Relaxed structures: RuB2

The outermost plane of Ru on both faces of a (100) film of RuB2 was replaced by Fe, Co or Ir. The film has 21 atoms in its cell. They relaxed, at the in-plane lattice that an earlier step gave it.

A (100) film of RuB2, about 10 Å thick, relaxed in PBEsol:
21
Lattice="4.6246 0 0 0 4.0238 0 0 0 21.553" pbc="T T F"
B 1.458 2.551 6.563
B 3.166 2.551 6.563
Ru 2.312 0.583 6.688
Ru 0 3.436 7.82
B 0.897 1.455 7.895
B 3.727 1.455 7.895
B 1.398 2.566 9.332
B 3.226 2.566 9.332
Ru 2.312 0.611 9.387
B 0.919 1.482 10.777
B 3.706 1.482 10.777
Ru 0 3.443 10.777
Ru 2.312 0.611 12.166
B 1.398 2.566 12.222
B 3.226 2.566 12.222
B 0.897 1.455 13.658
B 3.727 1.455 13.658
Ru 0 3.436 13.733
Ru 2.312 0.583 14.865
B 1.458 2.551 14.991
B 3.166 2.551 14.991

A (100) film of RuB2, about 10 Å thick, relaxed in r2SCAN+rVV10:
21
Lattice="4.6246 0 0 0 4.0238 0 0 0 21.553" pbc="T T F"
B 1.456 2.553 6.536
B 3.168 2.553 6.536
Ru 2.312 0.594 6.662
Ru 0 3.431 7.797
B 0.898 1.454 7.873
B 3.727 1.454 7.873
B 1.397 2.563 9.324
B 3.228 2.563 9.324
Ru 2.312 0.613 9.379
B 0.92 1.48 10.777
B 3.704 1.48 10.777
Ru 0 3.436 10.777
Ru 2.312 0.613 12.174
B 1.397 2.563 12.229
B 3.228 2.563 12.229
B 0.898 1.454 13.68
B 3.727 1.454 13.68
Ru 0 3.431 13.756
Ru 2.312 0.594 14.891
B 1.456 2.553 15.017
B 3.168 2.553 15.017

A (100) film of RuB2, about 10 Å thick, with Fe for the outermost Ru, relaxed in PBEsol:
21
Lattice="4.6246 0 0 0 4.0238 0 0 0 21.4281" pbc="T T F"
B 1.485 2.563 6.553
B 3.14 2.563 6.553
Fe 2.312 0.599 6.735
B 0.91 1.442 7.806
B 3.714 1.442 7.806
Ru 0 3.447 7.753
Ru 2.312 0.609 9.323
B 1.398 2.558 9.263
B 3.227 2.558 9.263
B 0.921 1.475 10.714
B 3.704 1.475 10.714
Ru 0 3.441 10.714
Ru 2.312 0.609 12.105
B 1.398 2.558 12.165
B 3.227 2.558 12.165
B 0.91 1.442 13.622
B 3.714 1.442 13.622
Ru 0 3.447 13.675
Fe 2.312 0.599 14.693
B 1.485 2.563 14.875
B 3.14 2.563 14.875

A (100) film of RuB2, about 10 Å thick, with Fe for the outermost Ru, relaxed in r2SCAN+rVV10:
21
Lattice="4.6246 0 0 0 4.0238 0 0 0 21.4281" pbc="T T F"
B 1.484 2.561 6.526
B 3.14 2.561 6.526
Fe 2.312 0.615 6.711
Ru 0 3.441 7.731
B 0.91 1.442 7.783
B 3.714 1.442 7.783
Ru 2.312 0.611 9.313
B 1.396 2.555 9.255
B 3.228 2.555 9.255
B 0.922 1.474 10.714
B 3.703 1.474 10.714
Ru 0 3.435 10.714
Ru 2.312 0.611 12.115
B 1.396 2.555 12.173
B 3.228 2.555 12.173
B 0.91 1.442 13.645
B 3.714 1.442 13.645
Ru 0 3.441 13.697
Fe 2.312 0.615 14.717
B 1.484 2.561 14.902
B 3.14 2.561 14.902

A (100) film of RuB2, about 10 Å thick, with Co for the outermost Ru, relaxed in PBEsol:
21
Lattice="4.6246 0 0 0 4.0238 0 0 0 21.4281" pbc="T T F"
B 1.486 2.576 6.534
B 3.138 2.576 6.534
Co 2.312 0.599 6.75
Ru 0 3.42 7.737
B 0.906 1.441 7.813
B 3.719 1.441 7.813
Ru 2.312 0.604 9.333
B 1.399 2.56 9.262
B 3.225 2.56 9.262
B 0.921 1.479 10.714
B 3.703 1.479 10.714
Ru 0 3.443 10.714
Ru 2.312 0.604 12.095
B 1.399 2.56 12.167
B 3.225 2.56 12.167
B 0.906 1.441 13.615
B 3.719 1.441 13.615
Ru 0 3.42 13.691
Co 2.312 0.599 14.678
B 1.486 2.576 14.894
B 3.138 2.576 14.894

A (100) film of RuB2, about 10 Å thick, with Co for the outermost Ru, relaxed in r2SCAN+rVV10:
21
Lattice="4.6246 0 0 0 4.0238 0 0 0 21.4281" pbc="T T F"
B 1.486 2.572 6.505
B 3.138 2.572 6.505
Co 2.312 0.609 6.73
Ru 0 3.414 7.707
B 0.904 1.441 7.789
B 3.72 1.441 7.789
Ru 2.312 0.609 9.325
B 1.397 2.56 9.253
B 3.227 2.56 9.253
B 0.923 1.48 10.714
B 3.702 1.48 10.714
Ru 0 3.439 10.714
Ru 2.312 0.609 12.103
B 1.397 2.56 12.176
B 3.227 2.56 12.176
B 0.904 1.441 13.639
B 3.72 1.441 13.639
Ru 0 3.414 13.721
Co 2.312 0.609 14.698
B 1.486 2.572 14.923
B 3.138 2.572 14.923

A (100) film of RuB2, about 10 Å thick, with Ir for the outermost Ru, relaxed in PBEsol:
21
Lattice="4.6246 0 0 0 4.0238 0 0 0 21.4281" pbc="T T F"
B 1.451 2.549 6.437
B 3.173 2.549 6.437
Ir 2.312 0.589 6.616
Ru 0 3.404 7.722
B 0.891 1.455 7.843
B 3.734 1.455 7.843
Ru 2.312 0.613 9.341
B 1.4 2.573 9.263
B 3.225 2.573 9.263
B 0.918 1.492 10.714
B 3.707 1.492 10.714
Ru 0 3.449 10.714
Ru 2.312 0.613 12.087
B 1.4 2.573 12.165
B 3.225 2.573 12.165
B 0.891 1.455 13.585
B 3.734 1.455 13.585
Ru 0 3.404 13.706
Ir 2.312 0.589 14.812
B 1.451 2.549 14.991
B 3.173 2.549 14.991

A (100) film of RuB2, about 10 Å thick, with Ir for the outermost Ru, relaxed in r2SCAN+rVV10:
21
Lattice="4.6246 0 0 0 4.0238 0 0 0 21.4281" pbc="T T F"
B 1.45 2.55 6.407
B 3.175 2.55 6.407
Ir 2.312 0.597 6.59
Ru 0 3.399 7.692
B 0.891 1.456 7.819
B 3.734 1.456 7.819
Ru 2.312 0.614 9.334
B 1.397 2.571 9.254
B 3.227 2.571 9.254
B 0.92 1.491 10.714
B 3.705 1.491 10.714
Ru 0 3.442 10.714
Ru 2.312 0.614 12.095
B 1.397 2.571 12.174
B 3.227 2.571 12.174
B 0.891 1.456 13.609
B 3.734 1.456 13.609
Ru 0 3.399 13.736
Ir 2.312 0.597 14.838
B 1.45 2.55 15.021
B 3.175 2.55 15.021
